VTiSiC3 (P3m1)

VTiSiC3 was derived from WTiSiC3 (P3m1; itself made from SiC by substitution) by replacing W by V.

How was it computed?
r2SCAN: meta-GGA DFT (our DFT code), gave the structure
HSE06: hybrid DFT (our DFT code), relaxed for itself
PBEsol: plane-wave DFT (our DFT code), relaxed for itself
MACE-MPA-0: machine-learned potential, relaxed for itself

Computing times, on virtual CPUs of a shared AMD EPYC server
Method | k-points | One run
r2SCAN (our DFT code) | 14×14×5 | 40 s on 1 CPU
PBEsol (our DFT code) | 14×14×5 | 25 s on 1 CPU
r2SCAN (our DFT code, second run) | 14×14×5 | 29 s on 1 CPU
HISS (our DFT code) | 11×11×4 | 84 s on 2 CPUs
HSE06 (our DFT code) | 11×11×4 | 74 s on 2 CPUs
RPA@PBEsol (VASP) | n/a | not given
MACE-MPA-0 | n/a | under 1 s on 1 CPU
PBEsol+DMFT (w2dynamics) | 18×18×6 | not given
One run is the wall time to compute the 6-atom cell from scratch, at fixed geometry with those k-points, plus any analysis of its bands, orbitals and charges, which differs between methods. The RPA's time for a cell covers about twenty starts of its program, on the primitive cell and several k-meshes, which count as one run. DMFT's k-points and times are for primitive cells, which can have fewer atoms, and one run covers its bands and all the iterations of its loop.

The formation energy's elemental references include diamond-cubic C. HSE06 tends to make a metal's bands too wide and its moments too large, so a GGA is often nearer to measurement. The density of states is a broadened average over interpolated bands, and can be 20% or more from the value at the Fermi level itself.

Where are the atoms?
The crystal is trigonal (P3m1). Its primitive cell in extended XYZ format, in Å:
6
Lattice="3.1618 0 0 -1.5809 2.7382 0 0 0 8.0267" pbc="T T T"
C 0 0 7.868
C 1.581 0.913 5.397
C 0 1.825 2.778
Si 0 0 5.982
Ti 0 1.825 0.666
V 1.581 0.913 3.396

What does the calculation predict?
Property | r2SCAN | HSE06 | PBEsol | MACE-MPA-0
Formation energy (eV/atom) | −0.152 | −0.095 | 0.002 | −0.073
Volume per atom (Å³) | 11.58 | 11.44 | 11.42 | 11.62
Bulk modulus (GPa) | n/a | 208 | 199 | 142
Density of states at E_F (states/eV per atom) | 0.40 | 0.26 | 0.43 | n/a
Shear modulus (GPa) | n/a | n/a | 50 | 48
Highest phonon at Γ (cm⁻¹) | 791 | n/a | 781 | 663

It has no band gap in r2SCAN, and the states at the Fermi level are mainly V d and Ti d. It has none in HISS or HSE06 either. Dynamical mean-field theory (PBEsol+DMFT in w2dynamics; U = 3.7 eV and J = 0.57 eV on Ti d; U = 4.9 eV and J = 0.64 eV on V d) describes the paramagnet at 600 K. Such results depend on U and J. The paramagnet is a Fermi liquid. It has a mass enhancement of 1.1 and no large unscreened d moment.

What is known of its stability?
At 0 K, r2SCAN finds no imaginary vibration at the zone centre. The RPA's numerical error is about 5 meV per atom in a crystal with a clear gap and 15 in one without (40 in a magnetic metal), or at times three times that, so it doesn't resolve smaller differences. In RPA@PBEsol (VASP), at the r2SCAN geometry and so with some strain energy, this crystal's formation energy from the elements is 0.006 eV/atom.